Relaxed structures: Ga2Al2AsSb3

A uniaxial stress strained Ga2Al2AsSb3 along [0001]. Positive strain is tensile. The atoms and the rest of the lattice relaxed, so that the only stress is the imposed one.

Ga2Al2AsSb3 (R3m), relaxed in r2SCAN (our DFT code):
{"group": "R3m", "cell": {"a": 4.266, "c": 41.847}, "sites": [["Al", "3a", 0, 0, 0.2489], ["Al", "3a", 0, 0, 0.7537], ["As", "3a", 0, 0, 0.4373], ["Ga", "3a", 0, 0, 0.0011], ["Ga", "3a", 0, 0, 0.4963], ["Sb", "3a", 0, 0, 0.1851], ["Sb", "3a", 0, 0, 0.6898], ["Sb", "3a", 0, 0, 0.9378]]}

Ga2Al2AsSb3 (R3m), relaxed in LDA (CP2K):
{"group": "R3m", "cell": {"a": 4.22, "c": 41.343}, "sites": [["Al", "3a", 0, 0, 0.2464], ["Al", "3a", 0, 0, 0.751], ["As", "3a", 0, 0, 0.5628], ["Ga", "3a", 0, 0, 0.5035], ["Ga", "3a", 0, 0, 0.9989], ["Sb", "3a", 0, 0, 0.0622], ["Sb", "3a", 0, 0, 0.3103], ["Sb", "3a", 0, 0, 0.8148]]}

Ga2Al2AsSb3 (R3m), -0.75% uniaxial strain along [0001], relaxed in r2SCAN (our DFT code):
{"group": "R3m", "cell": {"a": 4.272, "c": 41.553}, "sites": [["Al", "3a", 0, 0, 0.2462], ["Al", "3a", 0, 0, 0.751], ["As", "3a", 0, 0, 0.5628], ["Ga", "3a", 0, 0, 0.5036], ["Ga", "3a", 0, 0, 0.9988], ["Sb", "3a", 0, 0, 0.0623], ["Sb", "3a", 0, 0, 0.3103], ["Sb", "3a", 0, 0, 0.815]]}

Ga2Al2AsSb3 (R3m), -0.75% uniaxial strain along [0001], relaxed in PBEsol (our DFT code):
{"group": "R3m", "cell": {"a": 4.262, "c": 41.399}, "sites": [["Al", "3a", 0, 0, 0.2462], ["Al", "3a", 0, 0, 0.751], ["As", "3a", 0, 0, 0.5629], ["Ga", "3a", 0, 0, 0.5036], ["Ga", "3a", 0, 0, 0.9987], ["Sb", "3a", 0, 0, 0.0622], ["Sb", "3a", 0, 0, 0.3103], ["Sb", "3a", 0, 0, 0.815]]}

Ga2Al2AsSb3 (R3m), -0.75% uniaxial strain along [0001], relaxed in LDA (CP2K):
{"group": "R3m", "cell": {"a": 4.227, "c": 41.035}, "sites": [["Al", "3a", 0, 0, 0.2463], ["Al", "3a", 0, 0, 0.7509], ["As", "3a", 0, 0, 0.5629], ["Ga", "3a", 0, 0, 0.5034], ["Ga", "3a", 0, 0, 0.9987], ["Sb", "3a", 0, 0, 0.0623], ["Sb", "3a", 0, 0, 0.3104], ["Sb", "3a", 0, 0, 0.8149]]}

Ga2Al2AsSb3 (R3m), -1.5% uniaxial strain along [0001], relaxed in r2SCAN (our DFT code):
{"group": "R3m", "cell": {"a": 4.279, "c": 41.239}, "sites": [["Al", "3a", 0, 0, 0.2491], ["Al", "3a", 0, 0, 0.7539], ["As", "3a", 0, 0, 0.437], ["Ga", "3a", 0, 0, 0.0014], ["Ga", "3a", 0, 0, 0.4965], ["Sb", "3a", 0, 0, 0.1849], ["Sb", "3a", 0, 0, 0.6896], ["Sb", "3a", 0, 0, 0.9376]]}

Ga2Al2AsSb3 (R3m), -1.5% uniaxial strain along [0001], relaxed in PBEsol (our DFT code):
{"group": "R3m", "cell": {"a": 4.269, "c": 41.086}, "sites": [["Al", "3a", 0, 0, 0.2491], ["Al", "3a", 0, 0, 0.754], ["As", "3a", 0, 0, 0.4369], ["Ga", "3a", 0, 0, 0.0014], ["Ga", "3a", 0, 0, 0.4965], ["Sb", "3a", 0, 0, 0.1848], ["Sb", "3a", 0, 0, 0.6896], ["Sb", "3a", 0, 0, 0.9377]]}

Ga2Al2AsSb3 (R3m), -1.5% uniaxial strain along [0001], relaxed in LDA (CP2K):
{"group": "R3m", "cell": {"a": 4.233, "c": 40.724}, "sites": [["Al", "3a", 0, 0, 0.2492], ["Al", "3a", 0, 0, 0.7538], ["As", "3a", 0, 0, 0.4369], ["Ga", "3a", 0, 0, 0.0014], ["Ga", "3a", 0, 0, 0.4967], ["Sb", "3a", 0, 0, 0.185], ["Sb", "3a", 0, 0, 0.6895], ["Sb", "3a", 0, 0, 0.9376]]}

Ga2Al2AsSb3 (R3m), -2.25% uniaxial strain along [0001], relaxed in r2SCAN (our DFT code):
{"group": "R3m", "cell": {"a": 4.285, "c": 40.925}, "sites": [["Al", "3a", 0, 0, 0.2493], ["Al", "3a", 0, 0, 0.754], ["As", "3a", 0, 0, 0.4368], ["Ga", "3a", 0, 0, 0.0015], ["Ga", "3a", 0, 0, 0.4966], ["Sb", "3a", 0, 0, 0.1848], ["Sb", "3a", 0, 0, 0.6895], ["Sb", "3a", 0, 0, 0.9375]]}

Ga2Al2AsSb3 (R3m), -2.25% uniaxial strain along [0001], relaxed in PBEsol (our DFT code):
{"group": "R3m", "cell": {"a": 4.276, "c": 40.774}, "sites": [["Al", "3a", 0, 0, 0.2459], ["Al", "3a", 0, 0, 0.7507], ["As", "3a", 0, 0, 0.5633], ["Ga", "3a", 0, 0, 0.5034], ["Ga", "3a", 0, 0, 0.9984], ["Sb", "3a", 0, 0, 0.0625], ["Sb", "3a", 0, 0, 0.3105], ["Sb", "3a", 0, 0, 0.8153]]}

Ga2Al2AsSb3 (R3m), -2.25% uniaxial strain along [0001], relaxed in LDA (CP2K):
{"group": "R3m", "cell": {"a": 4.24, "c": 40.414}, "sites": [["Al", "3a", 0, 0, 0.2493], ["Al", "3a", 0, 0, 0.7539], ["As", "3a", 0, 0, 0.4367], ["Ga", "3a", 0, 0, 0.0015], ["Ga", "3a", 0, 0, 0.4968], ["Sb", "3a", 0, 0, 0.1849], ["Sb", "3a", 0, 0, 0.6894], ["Sb", "3a", 0, 0, 0.9374]]}

Ga2Al2AsSb3 (R3m), -2.25% uniaxial strain along [0001], other dimensions held, relaxed in r2SCAN (our DFT code):
{"group": "R3m", "cell": {"a": 4.266, "c": 40.925}, "sites": [["Al", "3a", 0, 0, 0.2492], ["Al", "3a", 0, 0, 0.754], ["As", "3a", 0, 0, 0.4369], ["Ga", "3a", 0, 0, 0.0015], ["Ga", "3a", 0, 0, 0.4965], ["Sb", "3a", 0, 0, 0.1849], ["Sb", "3a", 0, 0, 0.6896], ["Sb", "3a", 0, 0, 0.9376]]}

Ga2Al2AsSb3 (R3m), -2.25% uniaxial strain along [0001], other dimensions held, relaxed in PBEsol (our DFT code):
{"group": "R3m", "cell": {"a": 4.255, "c": 40.774}, "sites": [["Al", "3a", 0, 0, 0.2459], ["Al", "3a", 0, 0, 0.7508], ["As", "3a", 0, 0, 0.5633], ["Ga", "3a", 0, 0, 0.5035], ["Ga", "3a", 0, 0, 0.9985], ["Sb", "3a", 0, 0, 0.0624], ["Sb", "3a", 0, 0, 0.3104], ["Sb", "3a", 0, 0, 0.8152]]}

Ga2Al2AsSb3 (R3m), -2.25% uniaxial strain along [0001], other dimensions held, relaxed in LDA (CP2K):
{"group": "R3m", "cell": {"a": 4.22, "c": 40.414}, "sites": [["Al", "3a", 0, 0, 0.2493], ["Al", "3a", 0, 0, 0.7539], ["As", "3a", 0, 0, 0.4367], ["Ga", "3a", 0, 0, 0.0015], ["Ga", "3a", 0, 0, 0.4967], ["Sb", "3a", 0, 0, 0.1849], ["Sb", "3a", 0, 0, 0.6895], ["Sb", "3a", 0, 0, 0.9375]]}
